Relaxed structures: PtSn4

In PtSn4, every Sn atom was replaced by Al, Ga, Sb or Pb. Each began in the structure of PtSn4, and the atoms and the lattice relaxed within its symmetry.

PtSn4 (Ccce), relaxed in revTPSS (VASP):
{"group": "Ccce", "origin": 2, "cell": {"a": 6.437, "b": 11.332, "c": 6.384}, "sites": [["Pt", "4a", 0, 0.25, 0.25], ["Sn", "16i", 0.165, 0.1241, 0.5839]]}

PtSn4 (Ccce), relaxed in PBE (CP2K):
{"group": "Ccce", "origin": 2, "cell": {"a": 6.583, "b": 11.757, "c": 6.558}, "sites": [["Pt", "4a", 0, 0.25, 0.25], ["Sn", "16i", 0.1678, 0.1245, 0.5837]]}

PtAl4 (Ccce), unstable to distortion according to a learned potential, relaxed in r2SCAN (VASP):
{"group": "Ccce", "origin": 2, "cell": {"a": 5.477, "b": 11.6, "c": 5.507}, "sites": [["Al", "16i", 0.1892, 0.112, 0.5528], ["Pt", "4a", 0, 0.25, 0.25]]}

PtAl4 (Ccce), unstable to distortion according to a learned potential, relaxed in revTPSS (VASP):
{"group": "Ccce", "origin": 2, "cell": {"a": 5.468, "b": 11.524, "c": 5.484}, "sites": [["Al", "16i", 0.1815, 0.1117, 0.5597], ["Pt", "4a", 0, 0.25, 0.25]]}

PtAl4 (Ccce), unstable to distortion according to a learned potential, relaxed in PBE (CP2K):
{"group": "Ccce", "origin": 2, "cell": {"a": 5.538, "b": 11.613, "c": 5.567}, "sites": [["Al", "16i", 0.1878, 0.1123, 0.556], ["Pt", "4a", 0, 0.25, 0.25]]}

PtGa4 (started in Fmmm), relaxed in LDA (Quantum ESPRESSO) (doubtful: it relaxed to a cell whose proportions differ from the given one's by over 8%):
{"group": "I4/mmm", "cell": {"a": 3.91, "c": 11.422}, "sites": [["Ga", "8g", 0, 0.5, 0.1406], ["Pt", "2b", 0, 0, 0.5]]}

PtSb4 (Ccce), unstable to distortion according to a learned potential, relaxed in r2SCAN (VASP):
{"group": "Ccce", "origin": 2, "cell": {"a": 6.349, "b": 12.366, "c": 6.497}, "sites": [["Pt", "4a", 0, 0.25, 0.25], ["Sb", "16i", 0.1768, 0.1233, 0.589]]}

PtSb4 (Ccce), unstable to distortion according to a learned potential, relaxed in PBEsol (VASP):
{"group": "Ccce", "origin": 2, "cell": {"a": 6.346, "b": 12.073, "c": 6.447}, "sites": [["Pt", "4a", 0, 0.25, 0.25], ["Sb", "16i", 0.1707, 0.1231, 0.5846]]}

PtSb4 (Ccce), unstable to distortion according to a learned potential, relaxed in revTPSS (VASP):
{"group": "Ccce", "origin": 2, "cell": {"a": 6.365, "b": 12.022, "c": 6.44}, "sites": [["Pt", "4a", 0, 0.25, 0.25], ["Sb", "16i", 0.1681, 0.1238, 0.5837]]}

PtSb4 (Ccce), unstable to distortion according to a learned potential, relaxed in PBE (CP2K):
{"group": "Ccce", "origin": 2, "cell": {"a": 6.472, "b": 12.404, "c": 6.583}, "sites": [["Pt", "4a", 0, 0.25, 0.25], ["Sb", "16i", 0.1737, 0.1234, 0.5854]]}

PtPb4 (Ccce), relaxed in r2SCAN (VASP):
{"group": "Ccce", "origin": 2, "cell": {"a": 6.755, "b": 12.247, "c": 6.734}, "sites": [["Pb", "16i", 0.1689, 0.1276, 0.5767], ["Pt", "4a", 0, 0.25, 0.25]]}

PtPb4 (Ccce), relaxed in LDA (Quantum ESPRESSO):
{"group": "Ccce", "origin": 2, "cell": {"a": 6.619, "b": 11.957, "c": 6.599}, "sites": [["Pb", "16i", 0.1678, 0.1258, 0.5768], ["Pt", "4a", 0, 0.25, 0.25]]}

PtPb4 (Ccce), relaxed in revTPSS (VASP):
{"group": "Ccce", "origin": 2, "cell": {"a": 6.694, "b": 12.013, "c": 6.669}, "sites": [["Pb", "16i", 0.1668, 0.1268, 0.5764], ["Pt", "4a", 0, 0.25, 0.25]]}

PtPb4 (Ccce), relaxed in PBE (CP2K):
{"group": "Ccce", "origin": 2, "cell": {"a": 6.867, "b": 12.474, "c": 6.841}, "sites": [["Pb", "16i", 0.1696, 0.1273, 0.5757], ["Pt", "4a", 0, 0.25, 0.25]]}

PtPb4 (Ccce), held on the lattice of PtSn4, relaxed in r2SCAN (VASP):
{"group": "Ccce", "origin": 2, "cell": {"a": 6.469, "b": 11.526, "c": 6.436}, "sites": [["Pb", "16i", 0.164, 0.1221, 0.5789], ["Pt", "4a", 0, 0.25, 0.25]]}

PtPb4 (Ccce), held on the lattice of PtSn4, relaxed in LDA (Quantum ESPRESSO):
{"group": "Ccce", "origin": 2, "cell": {"a": 6.378, "b": 11.322, "c": 6.341}, "sites": [["Pb", "16i", 0.1632, 0.1216, 0.5794], ["Pt", "4a", 0, 0.25, 0.25]]}

PtPb4 (Ccce), held on the lattice of PtSn4, relaxed in PBEsol (VASP):
{"group": "Ccce", "origin": 2, "cell": {"a": 6.431, "b": 11.404, "c": 6.395}, "sites": [["Pb", "16i", 0.1629, 0.122, 0.5788], ["Pt", "4a", 0, 0.25, 0.25]]}

PtPb4 (Ccce), held on the lattice of PtSn4, relaxed in revTPSS (VASP):
{"group": "Ccce", "origin": 2, "cell": {"a": 6.437, "b": 11.333, "c": 6.384}, "sites": [["Pb", "16i", 0.1621, 0.1222, 0.5792], ["Pt", "4a", 0, 0.25, 0.25]]}

PtPb4 (Ccce), held on the lattice of PtSn4, relaxed in PBE (CP2K):
{"group": "Ccce", "origin": 2, "cell": {"a": 6.583, "b": 11.759, "c": 6.559}, "sites": [["Pb", "16i", 0.1647, 0.1223, 0.5784], ["Pt", "4a", 0, 0.25, 0.25]]}
